Relaxed structures from a DFT study of interstitial Ru in Ge (Fd-3m)

They can include metastable forms and reference structures, such as a clean host or a free molecule. Learned potentials proposed many of the starting structures, and made any amorphous part.

A periodic cell (Ge54Ru, charge +2), relaxed in r2SCAN with forces of up to 0.18 eV/Å left:
55
Lattice="8.5147 -8.5147 0 8.5147 0 8.5147 0 -8.5147 8.5147" pbc="T T T"
Ge 7.814 -6.369 2.119
Ge 4.963 -3.553 2.124
Ge 2.14 -0.705 2.121
Ge 3.55 -4.963 3.546
Ge 9.268 -10.603 3.579
Ge 6.43 -7.752 3.579
Ge 7.807 -3.552 4.94
Ge 4.963 -0.71 4.935
Ge 7.811 -9.217 4.975
Ge 4.955 -6.38 4.962
Ge 10.623 -6.412 4.996
Ge 2.131 -3.562 4.961
Ge 12.041 -10.613 6.339
Ge 6.421 -4.99 6.342
Ge 9.214 -13.465 6.382
Ge 6.379 -10.644 6.36
Ge 3.564 -7.804 6.389
Ge 9.215 -7.821 6.424
Ge 4.973 -3.544 7.66
Ge 7.794 -12.07 7.809
Ge 4.955 -9.229 7.814
Ge 10.658 -9.231 7.816
Ge 2.036 -6.467 7.81
Ge 7.808 -6.375 7.813
Ge 13.484 -6.377 7.81
Ge 10.66 -3.548 7.809
Ge 7.677 -0.844 7.916
Ge 12.089 -13.476 9.02
Ge 9.151 -16.392 9.238
Ge 6.381 -13.479 9.23
Ge 9.246 -10.655 9.223
Ge 3.55 -10.647 9.233
Ge 6.389 -7.789 9.223
Ge 12.043 -7.766 9.213
Ge 9.267 -4.982 9.21
Ge 14.685 -10.856 9.431
Ge 13.521 -9.082 10.638
Ge 7.943 -3.521 10.638
Ge 10.63 -12.112 10.7
Ge 7.799 -9.237 10.654
Ge 4.911 -6.402 10.682
Ge 10.645 -6.386 10.659
Ru 13.088 -12.442 11.07
Ge 15.105 -13.48 12.03
Ge 12.078 -10.425 12.043
Ge 9.212 -7.817 12.044
Ge 12.03 -16.327 12.084
Ge 9.219 -13.514 12.091
Ge 6.378 -10.654 12.056
Ge 13.436 -12.117 13.516
Ge 10.555 -9.22 13.574
Ge 7.802 -6.48 13.571
Ge 12.038 -13.51 14.913
Ge 14.853 -16.389 14.959
Ge 9.162 -10.688 14.957

A periodic cell (Ge54Ru, charge +2, net moment 2 μB), relaxed in r2SCAN with forces of up to 0.10 eV/Å left:
55
Lattice="8.5147 -8.5147 0 8.5147 0 8.5147 0 -8.5147 8.5147" pbc="T T T"
Ge 7.799 -6.386 2.136
Ge 4.965 -3.555 2.134
Ge 2.128 -0.706 2.161
Ge 6.387 -7.808 3.542
Ge 3.546 -4.966 3.543
Ge 9.219 -10.648 3.553
Ge 7.805 -9.224 4.961
Ge 4.967 -6.388 4.951
Ge 10.624 -6.352 4.982
Ge 2.127 -3.55 4.961
Ge 7.81 -3.541 4.97
Ge 4.993 -0.732 4.974
Ge 9.221 -13.472 6.38
Ge 6.399 -10.651 6.377
Ge 12.05 -10.637 6.375
Ge 3.549 -7.806 6.362
Ge 9.23 -7.815 6.377
Ge 6.385 -4.967 6.36
Ge 7.813 -12.058 7.801
Ge 4.962 -9.231 7.771
Ge 10.638 -9.229 7.799
Ge 2.127 -6.394 7.773
Ge 7.806 -6.382 7.77
Ge 13.48 -6.38 7.815
Ge 4.97 -3.545 7.769
Ge 10.578 -3.485 7.944
Ge 7.861 -0.772 7.941
Ge 9.259 -16.286 9.248
Ge 6.394 -13.475 9.202
Ge 12.041 -13.459 9.17
Ge 14.861 -10.683 9.25
Ge 9.226 -10.643 9.212
Ge 6.409 -7.831 9.168
Ge 12.057 -7.808 9.2
Ge 9.185 -5.005 9.248
Ge 3.583 -10.606 9.25
Ge 4.968 -6.388 10.528
Ge 10.644 -12.06 10.614
Ge 7.809 -9.226 10.614
Ge 13.48 -9.216 10.646
Ge 10.651 -6.387 10.648
Ge 7.793 -3.561 10.673
Ge 12.096 -16.283 12.017
Ge 9.226 -13.456 12.029
Ge 14.86 -13.529 12.031
Ge 6.409 -10.643 12.026
Ge 12.041 -10.642 12.029
Ge 9.227 -7.829 12.029
Ge 13.458 -12.04 13.487
Ge 10.639 -9.231 13.483
Ge 7.833 -6.415 13.49
Ru 13.471 -14.912 13.726
Ge 15.037 -16.453 14.912
Ge 11.936 -13.338 14.919
Ge 9.223 -10.642 14.893

A periodic cell (Ge54Ru, charge +4), relaxed in r2SCAN:
55
Lattice="8.5147 -8.5147 0 8.5147 0 8.5147 0 -8.5147 8.5147" pbc="T T T"
Ge 7.793 -6.401 2.135
Ge 4.95 -3.562 2.133
Ge 2.097 -0.747 2.117
Ge 6.385 -7.806 3.542
Ge 3.546 -4.969 3.541
Ge 9.225 -10.645 3.571
Ge 7.801 -9.22 4.968
Ge 4.966 -6.387 4.961
Ge 10.623 -6.387 4.993
Ge 2.133 -3.553 4.969
Ge 7.794 -3.554 4.981
Ge 4.97 -0.724 5
Ge 9.233 -13.457 6.407
Ge 6.414 -10.641 6.404
Ge 12.036 -10.646 6.403
Ge 3.559 -7.799 6.371
Ge 9.217 -7.829 6.405
Ge 6.373 -4.975 6.371
Ge 7.826 -12.045 7.822
Ge 4.961 -9.221 7.795
Ge 10.626 -9.239 7.82
Ge 2.139 -6.395 7.796
Ge 7.792 -6.381 7.793
Ge 13.483 -6.385 7.791
Ge 4.971 -3.552 7.794
Ge 10.569 -3.487 7.909
Ge 7.871 -0.778 7.911
Ge 9.247 -16.291 9.226
Ge 6.409 -13.462 9.196
Ge 12.04 -13.457 9.202
Ge 14.868 -10.665 9.227
Ge 3.577 -10.627 9.221
Ge 9.226 -10.641 9.23
Ge 6.408 -7.829 9.203
Ge 12.046 -7.819 9.194
Ge 9.198 -5.003 9.227
Ge 10.64 -12.056 10.629
Ge 7.81 -9.229 10.629
Ge 13.494 -9.21 10.644
Ge 4.963 -6.388 10.587
Ge 10.656 -6.376 10.645
Ge 7.832 -3.52 10.635
Ge 12.041 -16.334 11.986
Ge 9.227 -13.453 12.018
Ge 14.918 -13.475 11.993
Ge 6.407 -10.639 12.017
Ge 12.044 -10.646 12.018
Ge 9.224 -7.83 12.019
Ge 13.472 -12.042 13.518
Ge 10.652 -9.22 13.496
Ge 7.831 -6.395 13.517
Ru 13.483 -14.894 13.557
Ge 15.012 -16.427 14.916
Ge 11.956 -13.369 14.914
Ge 9.223 -10.644 14.856

A periodic cell (Ge54Ru, charge +4, net moment 2 μB), relaxed in r2SCAN:
55
Lattice="8.5147 -8.5147 0 8.5147 0 8.5147 0 -8.5147 8.5147" pbc="T T T"
Ge 7.776 -6.394 2.133
Ge 4.958 -3.545 2.141
Ge 2.073 -0.739 2.128
Ge 6.378 -7.809 3.543
Ge 3.556 -4.964 3.542
Ge 9.22 -10.648 3.582
Ge 7.785 -9.228 4.969
Ge 4.967 -6.387 4.957
Ge 10.564 -6.368 4.994
Ge 2.151 -3.546 4.967
Ge 7.787 -3.544 4.982
Ge 4.97 -0.713 4.988
Ge 9.247 -13.451 6.402
Ge 6.404 -10.658 6.399
Ge 12.047 -10.626 6.397
Ge 3.56 -7.802 6.365
Ge 9.205 -7.834 6.403
Ge 6.373 -4.971 6.367
Ge 7.825 -12.052 7.816
Ge 4.962 -9.222 7.783
Ge 10.628 -9.234 7.816
Ge 2.141 -6.398 7.783
Ge 7.793 -6.376 7.784
Ge 13.479 -6.385 7.823
Ge 4.971 -3.55 7.783
Ge 10.569 -3.479 7.925
Ge 7.863 -0.788 7.919
Ge 9.239 -16.271 9.224
Ge 6.403 -13.457 9.204
Ge 12.035 -13.454 9.183
Ge 14.86 -10.679 9.237
Ge 3.588 -10.611 9.232
Ge 9.227 -10.643 9.226
Ge 6.415 -7.834 9.183
Ge 12.051 -7.827 9.206
Ge 9.203 -5.017 9.234
Ge 4.966 -6.389 10.535
Ge 10.629 -12.07 10.624
Ge 7.825 -9.215 10.624
Ge 10.674 -6.382 10.646
Ge 13.489 -9.228 10.654
Ge 7.84 -3.534 10.651
Ge 12.058 -16.288 11.982
Ge 9.206 -13.462 12.024
Ge 14.897 -13.52 12.005
Ge 12.03 -10.662 12.023
Ge 6.424 -10.623 12.022
Ge 9.249 -7.825 12.024
Ge 13.464 -12.053 13.515
Ge 10.661 -9.231 13.495
Ge 7.893 -6.402 13.504
Ru 13.474 -14.911 13.575
Ge 15.024 -16.382 14.916
Ge 11.955 -13.399 14.924
Ge 9.225 -10.643 14.863

A periodic cell (Ge54Ru), relaxed in r2SCAN with forces of up to 0.24 eV/Å left:
55
Lattice="8.5147 -8.5147 0 8.5147 0 8.5147 0 -8.5147 8.5147" pbc="T T T"
Ge 7.779 -6.397 2.127
Ge 4.964 -3.551 2.133
Ge 2.11 -0.742 2.126
Ge 9.214 -10.657 3.557
Ge 6.381 -7.812 3.557
Ge 3.546 -4.971 3.559
Ge 7.884 -9.149 4.976
Ge 4.961 -6.392 4.97
Ge 2.124 -3.557 4.97
Ge 7.75 -3.533 4.994
Ge 4.978 -0.764 4.992
Ge 9.422 -7.61 6.2
Ge 6.426 -10.614 6.307
Ge 9.233 -13.495 6.404
Ge 12.063 -10.666 6.401
Ge 3.539 -7.795 6.41
Ge 6.368 -4.967 6.4
Ge 10.673 -9.136 7.718
Ge 7.894 -6.361 7.718
Ge 7.784 -12.066 7.763
Ge 4.966 -9.254 7.758
Ge 4.958 -3.56 7.825
Ge 7.785 -0.724 7.835
Ge 2.141 -6.371 7.864
Ge 13.492 -6.412 7.863
Ge 10.61 -3.536 7.869
Ge 9.214 -10.573 9.079
Ge 6.475 -7.84 9.07
Ge 9.216 -16.327 9.243
Ge 6.393 -13.469 9.231
Ge 3.559 -10.637 9.231
Ge 12.1 -13.477 9.257
Ge 14.882 -10.661 9.255
Ge 12.061 -7.815 9.259
Ge 9.211 -4.971 9.262
Ge 7.822 -9.221 10.618
Ge 5.071 -6.619 10.639
Ge 10.435 -11.946 10.668
Ge 13.47 -9.229 10.662
Ge 10.635 -6.395 10.662
Ge 7.793 -3.566 10.662
Ru 12.482 -13.066 11.623
Ge 14.935 -13.59 12.001
Ge 6.393 -10.635 12.05
Ge 11.97 -10.587 12.031
Ge 12.1 -16.431 12.055
Ge 9.119 -13.435 12.058
Ge 9.209 -7.816 12.075
Ge 10.969 -14.575 13.166
Ge 10.616 -9.225 13.543
Ge 7.788 -6.402 13.531
Ge 13.434 -12.079 13.6
Ge 14.878 -16.343 14.932
Ge 9.197 -10.662 14.937
Ge 12.066 -13.47 15.046

A periodic cell (Ge54Ru, net moment 2 μB), relaxed in r2SCAN with forces of up to 0.28 eV/Å left:
55
Lattice="8.5147 -8.5147 0 8.5147 0 8.5147 0 -8.5147 8.5147" pbc="T T T"
Ge 7.803 -6.373 2.126
Ge 4.976 -3.542 2.129
Ge 2.166 -0.666 2.206
Ge 9.219 -10.648 3.545
Ge 6.39 -7.809 3.543
Ge 3.544 -4.963 3.543
Ge 4.966 -6.387 4.946
Ge 7.822 -3.527 4.947
Ge 7.806 -9.228 4.959
Ge 10.653 -6.307 4.971
Ge 2.125 -3.547 4.959
Ge 5.038 -0.691 4.973
Ge 12.075 -10.614 6.349
Ge 9.253 -7.792 6.348
Ge 9.199 -13.495 6.354
Ge 6.375 -10.672 6.353
Ge 3.538 -7.817 6.352
Ge 6.395 -4.955 6.352
Ge 4.956 -9.249 7.749
Ge 2.105 -6.401 7.75
Ge 7.827 -6.376 7.746
Ge 4.975 -3.526 7.749
Ge 7.797 -12.073 7.774
Ge 10.658 -9.209 7.771
Ge 13.486 -6.377 7.809
Ge 10.567 -3.477 7.959
Ge 7.87 -0.784 7.957
Ge 12.038 -13.461 9.122
Ge 6.41 -7.83 9.12
Ge 6.384 -13.475 9.215
Ge 9.229 -10.64 9.169
Ge 12.07 -7.804 9.213
Ge 9.272 -16.292 9.278
Ge 14.87 -10.701 9.281
Ge 3.574 -10.588 9.28
Ge 9.172 -5 9.279
Ge 4.968 -6.388 10.457
Ge 10.644 -12.061 10.573
Ge 7.808 -9.225 10.572
Ge 13.469 -9.23 10.645
Ge 10.646 -6.401 10.641
Ge 7.756 -3.603 10.719
Ge 9.235 -13.45 12.027
Ge 12.039 -10.665 12.037
Ge 6.413 -10.624 12.032
Ge 9.216 -7.836 12.029
Ge 12.163 -16.213 12.057
Ge 14.793 -13.602 12.065
Ge 13.414 -12.084 13.495
Ge 10.626 -9.247 13.464
Ge 7.801 -6.463 13.49
Ru 13.484 -14.896 13.836
Ge 9.222 -10.643 14.92
Ge 15.051 -16.464 14.992
Ge 11.909 -13.336 14.997

A periodic cell (Ge54Ru, charge -2), relaxed in r2SCAN with forces of up to 0.15 eV/Å left:
55
Lattice="8.5147 -8.5147 0 8.5147 0 8.5147 0 -8.5147 8.5147" pbc="T T T"
Ge 7.813 -6.37 2.112
Ge 4.99 -3.59 2.059
Ge 2.176 -0.611 2.223
Ge 9.221 -10.646 3.527
Ge 6.4 -7.829 3.53
Ge 3.565 -4.976 3.519
Ge 4.987 -6.396 4.941
Ge 2.14 -3.558 4.94
Ge 7.863 -3.583 4.943
Ge 5.077 -0.885 4.863
Ge 7.795 -9.254 4.971
Ge 10.684 -6.334 5.002
Ge 6.357 -10.703 6.346
Ge 9.263 -7.818 6.328
Ge 9.253 -13.519 6.361
Ge 12.11 -10.674 6.353
Ge 3.569 -7.814 6.384
Ge 6.416 -4.977 6.377
Ge 10.687 -9.235 7.746
Ge 7.808 -12.102 7.756
Ge 5.008 -9.242 7.774
Ge 2.153 -6.389 7.805
Ge 7.867 -6.401 7.758
Ge 13.333 -6.263 7.761
Ge 4.985 -3.565 7.801
Ge 7.657 -0.56 7.768
Ge 10.41 -3.246 7.996
Ge 9.225 -16.317 9.234
Ge 6.372 -13.532 9.161
Ge 12.113 -13.52 9.237
Ge 9.287 -10.701 9.159
Ge 14.912 -10.644 9.239
Ge 6.472 -7.846 9.167
Ge 12.122 -7.825 9.174
Ge 3.576 -10.543 9.304
Ge 9.165 -4.948 9.282
Ge 10.683 -12.094 10.632
Ge 7.882 -9.279 10.579
Ge 13.462 -9.266 10.647
Ge 5.064 -6.437 10.586
Ge 10.703 -6.392 10.555
Ge 7.709 -3.602 10.732
Ge 6.478 -10.766 11.973
Ge 9.349 -7.853 11.972
Ge 12.253 -16.304 12.15
Ge 9.268 -13.518 12.069
Ge 12.095 -10.704 12.109
Ge 14.847 -13.601 12.198
Ge 7.96 -6.458 13.373
Ge 10.684 -9.245 13.451
Ge 13.333 -12.147 13.622
Ru 13.114 -14.561 13.846
Ge 14.832 -16.25 14.683
Ge 9.094 -10.487 14.873
Ge 11.614 -13.349 15.274

A periodic cell (Ge54Ru, charge -1, net moment 1 μB), relaxed in r2SCAN:
55
Lattice="8.5147 -8.5147 0 8.5147 0 8.5147 0 -8.5147 8.5147" pbc="T T T"
Ge 7.818 -6.369 2.133
Ge 4.983 -3.577 2.087
Ge 2.156 -0.627 2.222
Ge 9.217 -10.644 3.544
Ge 6.399 -7.819 3.539
Ge 3.555 -4.974 3.53
Ge 4.976 -6.395 4.945
Ge 2.133 -3.557 4.948
Ge 5.049 -0.817 4.89
Ge 7.805 -9.231 4.978
Ge 10.722 -6.274 5.034
Ge 7.853 -3.57 4.953
Ge 6.364 -10.7 6.341
Ge 9.283 -7.788 6.332
Ge 9.232 -13.512 6.356
Ge 12.092 -10.655 6.353
Ge 3.555 -7.822 6.37
Ge 6.407 -4.974 6.369
Ge 7.804 -12.094 7.762
Ge 4.979 -9.261 7.758
Ge 10.679 -9.222 7.757
Ge 2.131 -6.401 7.782
Ge 7.85 -6.397 7.752
Ge 13.372 -6.271 7.766
Ge 4.98 -3.555 7.78
Ge 7.719 -0.63 7.835
Ge 10.427 -3.323 8.018
Ge 6.459 -7.87 9.13
Ge 9.235 -16.307 9.25
Ge 6.385 -13.516 9.184
Ge 12.088 -13.509 9.189
Ge 9.273 -10.686 9.157
Ge 14.888 -10.662 9.249
Ge 12.105 -7.807 9.183
Ge 3.57 -10.559 9.305
Ge 9.149 -4.984 9.297
Ge 5.033 -6.447 10.514
Ge 10.673 -12.09 10.606
Ge 7.859 -9.277 10.572
Ge 13.466 -9.244 10.649
Ge 10.675 -6.402 10.599
Ge 7.72 -3.585 10.731
Ge 6.46 -10.726 11.995
Ge 9.295 -7.865 11.994
Ge 12.221 -16.283 12.098
Ge 14.845 -13.629 12.107
Ge 9.281 -13.496 12.071
Ge 12.077 -10.699 12.077
Ge 7.895 -6.461 13.414
Ge 10.663 -9.259 13.461
Ge 13.36 -12.141 13.568
Ru 13.236 -14.654 13.793
Ge 14.892 -16.325 14.805
Ge 9.129 -10.54 14.903
Ge 11.783 -13.243 15.19

A periodic cell (Ge54Ru, charge +1, net moment 1 μB), relaxed in r2SCAN with forces of up to 0.19 eV/Å left:
55
Lattice="8.5147 -8.5147 0 8.5147 0 8.5147 0 -8.5147 8.5147" pbc="T T T"
Ge 7.813 -6.372 2.125
Ge 4.964 -3.551 2.124
Ge 2.136 -0.709 2.125
Ge 3.548 -4.966 3.547
Ge 9.252 -10.621 3.566
Ge 6.415 -7.768 3.567
Ge 7.808 -3.55 4.941
Ge 4.962 -0.708 4.939
Ge 7.804 -9.225 4.968
Ge 4.954 -6.388 4.962
Ge 10.637 -6.396 4.974
Ge 2.125 -3.562 4.962
Ge 6.364 -10.663 6.345
Ge 12.043 -10.617 6.34
Ge 6.417 -4.987 6.339
Ge 9.228 -13.474 6.405
Ge 3.557 -7.793 6.411
Ge 9.222 -7.812 6.395
Ge 4.968 -3.551 7.669
Ge 7.792 -12.063 7.797
Ge 4.963 -9.235 7.8
Ge 10.655 -9.221 7.801
Ge 2.068 -6.437 7.847
Ge 7.813 -6.378 7.797
Ge 13.48 -6.373 7.805
Ge 10.659 -3.551 7.803
Ge 7.667 -0.852 7.938
Ge 12.095 -13.465 9.067
Ge 9.158 -16.386 9.235
Ge 6.386 -13.478 9.228
Ge 9.237 -10.653 9.201
Ge 3.551 -10.645 9.229
Ge 6.393 -7.803 9.201
Ge 12.043 -7.76 9.206
Ge 9.268 -4.984 9.203
Ge 14.674 -10.868 9.443
Ge 7.807 -9.233 10.646
Ge 13.482 -9.1 10.638
Ge 7.921 -3.561 10.641
Ge 10.622 -12.04 10.71
Ge 4.977 -6.415 10.684
Ge 10.637 -6.391 10.659
Ru 13.097 -12.441 11.069
Ge 15.107 -13.541 12.036
Ge 12.021 -10.422 12.05
Ge 12.05 -16.322 12.069
Ge 9.224 -13.491 12.077
Ge 6.382 -10.647 12.055
Ge 9.21 -7.819 12.065
Ge 13.438 -12.106 13.483
Ge 10.562 -9.207 13.6
Ge 7.813 -6.471 13.597
Ge 12.053 -13.494 14.901
Ge 14.86 -16.394 14.971
Ge 9.155 -10.68 14.968

A periodic cell (Ge54Ru, charge +1, net moment 3 μB), relaxed in r2SCAN:
55
Lattice="8.5147 -8.5147 0 8.5147 0 8.5147 0 -8.5147 8.5147" pbc="T T T"
Ge 7.786 -6.397 2.139
Ge 4.954 -3.562 2.131
Ge 2.12 -0.729 2.138
Ge 9.217 -10.649 3.57
Ge 6.379 -7.818 3.567
Ge 3.539 -4.977 3.557
Ge 7.797 -9.232 4.973
Ge 4.954 -6.396 4.967
Ge 10.627 -6.404 4.972
Ge 2.121 -3.563 4.969
Ge 7.786 -3.563 4.965
Ge 4.952 -0.728 4.964
Ge 9.23 -13.473 6.417
Ge 6.377 -10.653 6.379
Ge 12.038 -10.644 6.389
Ge 3.559 -7.798 6.418
Ge 9.213 -7.818 6.393
Ge 6.388 -4.995 6.389
Ge 7.781 -12.076 7.812
Ge 4.954 -9.248 7.812
Ge 10.627 -9.232 7.8
Ge 2.1 -6.413 7.824
Ge 7.799 -6.405 7.8
Ge 13.465 -6.392 7.814
Ge 4.957 -3.561 7.769
Ge 10.64 -3.565 7.813
Ge 7.802 -0.713 7.823
Ge 6.372 -13.495 9.236
Ge 12.045 -13.499 9.211
Ge 3.536 -10.658 9.236
Ge 14.897 -10.657 9.218
Ge 9.205 -10.64 9.214
Ge 6.389 -7.825 9.215
Ge 12.035 -7.816 9.22
Ge 9.221 -4.999 9.217
Ge 9.21 -16.335 9.257
Ge 10.592 -12.054 10.656
Ge 7.79 -9.24 10.654
Ge 13.446 -9.209 10.662
Ge 4.975 -6.434 10.654
Ge 10.634 -6.4 10.658
Ge 7.834 -3.586 10.661
Ru 13.473 -12.064 10.767
Ge 12.042 -16.336 12.08
Ge 14.984 -13.592 12.099
Ge 9.207 -13.505 12.082
Ge 6.37 -10.659 12.07
Ge 11.945 -10.56 12.104
Ge 9.208 -7.818 12.063
Ge 13.467 -12.073 13.482
Ge 10.573 -9.19 13.589
Ge 7.834 -6.452 13.586
Ge 14.858 -16.359 14.936
Ge 12.047 -13.499 14.896
Ge 9.186 -10.686 14.937

A periodic cell (Ge54Ru, charge +3, net moment 1 μB), relaxed in r2SCAN:
55
Lattice="8.5147 -8.5147 0 8.5147 0 8.5147 0 -8.5147 8.5147" pbc="T T T"
Ge 7.783 -6.392 2.132
Ge 4.961 -3.543 2.14
Ge 2.111 -0.704 2.157
Ge 6.382 -7.813 3.543
Ge 3.55 -4.961 3.542
Ge 9.223 -10.644 3.563
Ge 7.793 -9.233 4.967
Ge 4.966 -6.387 4.953
Ge 10.597 -6.344 4.998
Ge 2.139 -3.542 4.966
Ge 7.801 -3.539 4.974
Ge 4.996 -0.695 4.998
Ge 9.23 -13.46 6.386
Ge 6.397 -10.666 6.387
Ge 12.049 -10.62 6.384
Ge 3.555 -7.804 6.363
Ge 9.217 -7.828 6.385
Ge 6.379 -4.968 6.361
Ge 7.816 -12.059 7.809
Ge 4.963 -9.23 7.776
Ge 10.632 -9.227 7.808
Ge 2.127 -6.396 7.773
Ge 7.805 -6.378 7.771
Ge 13.481 -6.384 7.807
Ge 4.969 -3.543 7.771
Ge 7.866 -0.785 7.946
Ge 10.576 -3.477 7.952
Ge 9.253 -16.28 9.24
Ge 6.392 -13.467 9.203
Ge 12.034 -13.456 9.164
Ge 14.864 -10.691 9.247
Ge 3.581 -10.597 9.25
Ge 9.225 -10.643 9.211
Ge 6.415 -7.831 9.165
Ge 12.058 -7.82 9.203
Ge 9.191 -5.01 9.245
Ge 4.967 -6.386 10.515
Ge 10.633 -12.069 10.609
Ge 7.819 -9.216 10.61
Ge 10.666 -6.384 10.645
Ge 13.486 -9.23 10.653
Ge 7.815 -3.554 10.669
Ge 12.083 -16.273 11.998
Ge 9.215 -13.461 12.016
Ge 14.879 -13.533 12.002
Ge 12.033 -10.668 12.022
Ge 6.42 -10.621 12.02
Ge 9.238 -7.826 12.02
Ge 13.444 -12.079 13.524
Ge 10.65 -9.236 13.491
Ge 7.852 -6.428 13.512
Ru 13.488 -14.901 13.62
Ge 15.037 -16.422 14.937
Ge 11.925 -13.378 14.941
Ge 9.225 -10.645 14.882

A periodic cell (Ge54Ru, charge +3, net moment 3 μB), relaxed in r2SCAN:
55
Lattice="8.5147 -8.5147 0 8.5147 0 8.5147 0 -8.5147 8.5147" pbc="T T T"
Ge 7.784 -6.389 2.145
Ge 4.956 -3.56 2.13
Ge 2.126 -0.732 2.144
Ge 3.541 -4.975 3.541
Ge 9.214 -10.643 3.566
Ge 6.389 -7.819 3.565
Ge 7.802 -9.23 4.98
Ge 4.946 -6.398 4.955
Ge 10.625 -6.403 4.982
Ge 2.121 -3.571 4.957
Ge 7.787 -3.555 4.954
Ge 4.96 -0.725 4.954
Ge 9.237 -13.455 6.414
Ge 6.387 -10.644 6.38
Ge 12.025 -10.632 6.354
Ge 3.575 -7.792 6.415
Ge 9.214 -7.818 6.389
Ge 6.398 -5.008 6.352
Ge 4.955 -3.563 7.702
Ge 7.782 -12.076 7.827
Ge 4.952 -9.249 7.826
Ge 10.629 -9.231 7.795
Ge 2.08 -6.432 7.84
Ge 7.799 -6.405 7.794
Ge 13.47 -6.388 7.828
Ge 10.642 -3.562 7.828
Ge 7.802 -0.718 7.846
Ge 6.372 -13.491 9.233
Ge 12.075 -13.472 9.168
Ge 3.537 -10.658 9.233
Ge 14.849 -10.695 9.206
Ge 9.209 -10.629 9.202
Ge 6.4 -7.823 9.201
Ge 12.024 -7.809 9.204
Ge 9.217 -5.006 9.202
Ge 9.202 -16.342 9.271
Ge 10.589 -12.044 10.675
Ge 7.791 -9.238 10.667
Ge 13.442 -9.186 10.669
Ge 4.981 -6.442 10.671
Ge 10.634 -6.396 10.664
Ge 7.845 -3.592 10.673
Ru 13.444 -12.102 10.804
Ge 12.036 -16.328 12.078
Ge 14.999 -13.59 12.103
Ge 9.216 -13.507 12.079
Ge 6.369 -10.659 12.055
Ge 11.963 -10.539 12.105
Ge 9.213 -7.816 12.052
Ge 13.467 -12.076 13.523
Ge 10.552 -9.177 13.624
Ge 7.853 -6.476 13.625
Ge 14.843 -16.369 14.939
Ge 12.04 -13.505 14.899
Ge 9.177 -10.702 14.937

A periodic cell (Ge54Ru, charge +2, net moment 2 μB), relaxed in r2SCAN with forces of up to 0.19 eV/Å left:
55
Lattice="8.5147 -8.5147 0 8.5147 0 8.5147 0 -8.5147 8.5147" pbc="T T T"
Ge 7.806 -6.383 2.128
Ge 4.987 -3.559 2.126
Ge 2.128 -0.723 2.148
Ge 9.2 -10.671 3.528
Ge 6.365 -7.802 3.51
Ge 3.557 -4.992 3.508
Ge 7.809 -3.553 4.95
Ge 7.792 -9.181 4.962
Ge 4.968 -6.39 4.963
Ge 10.645 -6.39 4.958
Ge 2.18 -3.567 4.961
Ge 4.969 -0.715 4.962
Ru 7.78 -12.098 5.249
Ge 9.389 -13.639 6.352
Ge 12.073 -10.64 6.389
Ge 6.244 -10.49 6.359
Ge 3.557 -7.816 6.372
Ge 9.237 -7.805 6.383
Ge 6.393 -4.97 6.366
Ge 7.823 -12.087 7.804
Ge 10.647 -9.229 7.792
Ge 7.806 -6.388 7.782
Ge 13.483 -6.392 7.791
Ge 4.976 -3.56 7.784
Ge 10.641 -3.552 7.778
Ge 7.812 -0.721 7.78
Ge 4.92 -9.184 7.933
Ge 2.191 -6.451 7.928
Ge 9.194 -16.359 9.246
Ge 6.392 -13.489 9.191
Ge 12.095 -13.453 9.25
Ge 3.518 -10.688 9.248
Ge 9.23 -10.652 9.189
Ge 14.89 -10.634 9.188
Ge 6.426 -7.78 9.249
Ge 12.064 -7.809 9.199
Ge 9.241 -4.986 9.19
Ge 10.639 -12.061 10.65
Ge 7.811 -9.245 10.643
Ge 13.484 -9.222 10.608
Ge 10.651 -6.395 10.61
Ge 7.809 -3.552 10.565
Ge 4.968 -6.395 10.663
Ge 14.914 -13.467 12.02
Ge 12.067 -10.62 12.022
Ge 9.247 -7.811 12.02
Ge 12.062 -16.328 12.066
Ge 9.228 -13.487 12.055
Ge 6.387 -10.648 12.059
Ge 13.444 -12.045 13.486
Ge 10.647 -9.226 13.478
Ge 7.825 -6.432 13.486
Ge 14.895 -16.33 14.9
Ge 12.061 -13.495 14.896
Ge 9.226 -10.649 14.879

A periodic cell (Ge54Ru, charge +1, net moment 1 μB), relaxed in r2SCAN with forces of up to 0.29 eV/Å left:
55
Lattice="8.5147 -8.5147 0 8.5147 0 8.5147 0 -8.5147 8.5147" pbc="T T T"
Ge 7.819 -6.36 2.145
Ge 4.964 -3.517 2.148
Ge 2.121 -0.654 2.144
Ge 9.216 -10.613 3.54
Ge 6.381 -7.786 3.541
Ge 3.541 -4.946 3.553
Ge 7.795 -9.203 4.959
Ge 4.962 -6.368 4.959
Ge 10.761 -6.229 4.969
Ge 2.119 -3.52 4.953
Ge 7.807 -3.498 4.988
Ge 4.988 -0.661 4.979
Ge 6.32 -10.681 6.274
Ge 9.263 -7.718 6.273
Ge 9.224 -13.467 6.363
Ge 12.065 -10.611 6.353
Ge 3.534 -7.786 6.366
Ge 6.374 -4.93 6.364
Ge 7.735 -12.08 7.729
Ge 4.925 -9.262 7.737
Ge 10.675 -9.129 7.721
Ge 7.853 -6.322 7.735
Ge 2.118 -6.37 7.805
Ge 4.951 -3.52 7.804
Ge 7.792 -0.695 7.834
Ge 13.507 -6.394 7.904
Ge 10.613 -3.497 7.905
Ge 9.142 -10.537 9.007
Ge 6.454 -7.852 9.032
Ge 9.215 -16.292 9.229
Ge 12.054 -13.475 9.183
Ge 14.881 -10.632 9.236
Ge 6.4 -13.447 9.267
Ge 3.55 -10.593 9.27
Ge 12.044 -7.806 9.266
Ge 9.198 -4.959 9.268
Ge 10.457 -11.839 10.567
Ge 7.799 -9.203 10.608
Ge 5.139 -6.498 10.569
Ge 13.468 -9.23 10.663
Ge 10.629 -6.376 10.666
Ge 7.778 -3.528 10.659
Ru 11.963 -13.492 11.637
Ge 12.125 -16.276 12.007
Ge 14.91 -13.528 12.047
Ge 9.219 -13.374 12.004
Ge 11.986 -10.632 12.038
Ge 6.395 -10.6 12.05
Ge 9.207 -7.81 12.059
Ge 13.344 -12.183 13.455
Ge 10.608 -9.218 13.51
Ge 7.803 -6.4 13.508
Ge 14.896 -16.296 14.948
Ge 9.216 -10.627 14.951
Ge 12.058 -13.461 15.098
